Relaxed structures: AgO

In AgO, every Ag atom was replaced by Li, Na or Cu. Each began in the structure of AgO, and the atoms and the lattice relaxed within its symmetry.

NaO (P42/mmc), unstable to distortion according to a learned potential, relaxed in PBEsol (VASP):
{"group": "P4_2/mmc", "cell": {"a": 4.02, "c": 4.071}, "sites": [["Na", "2d", 0, 0.5, 0.5], ["O", "2e", 0, 0, 0.25]]}
